Computed properties of CoNi3Cu8 (Pm-3m)

CoNi3Cu8 was modelled from CoSi2 (Fm-3m) by replacing 75% of the Co by Ni in an ordered pattern, then replacing Si by Cu.

VASP relaxed the cell in PBE, with PBE PAW potentials (Co, Ni, Cu), a 500 eV cutoff, Gaussian smearing of 0.1 eV. That geometry also served for r2SCAN (VASP). A copy was also relaxed with the machine-learned potential SevenNet-l3i5.

Computing times, on virtual CPUs of a shared server
Method | k-points | One run
PBE (VASP) | 6×6×6 | 2.5 min on 4 CPUs
r2SCAN (VASP) | 6×6×6 | 6 min on 8 CPUs
SevenNet-l3i5 | n/a | under 1 s on 1 CPU
One run is the wall time to compute the 12-atom cell from scratch, at fixed geometry with those k-points, plus any analysis of its bands, orbitals and charges, which differs between methods.

The density of states is a broadened average over interpolated bands, and can be 20% or more from the value at the Fermi level itself. The spins were started parallel, and another order may lie lower.

Cubic, Pm-3m (No. 221), with a = 5.504 Å
Cu 8g (0.249, 0.249, 0.249)
Ni 3d (0, 0, 1/2)
Co 1b (1/2, 1/2, 1/2)

At 0 K, SevenNet-l3i5 finds a vibration that is very soft or unstable. In PBE it is unstable against its elements.

Formation energy (eV/atom): PBE gives 0.492, SevenNet-l3i5 gives 0.428
Spin moment per atom (μB): PBE gives 0.14, r2SCAN gives 0.18
Volume per atom (Å³): PBE gives 13.90, SevenNet-l3i5 gives 13.61
Bulk modulus (GPa): SevenNet-l3i5 gives 126
Density of states within 0.4 eV of E_F (states/eV per atom): PBE gives 0.88, r2SCAN gives 0.58

It has no band gap in PBE, and the states at the Fermi level are mainly Co d, Ni d and Cu d.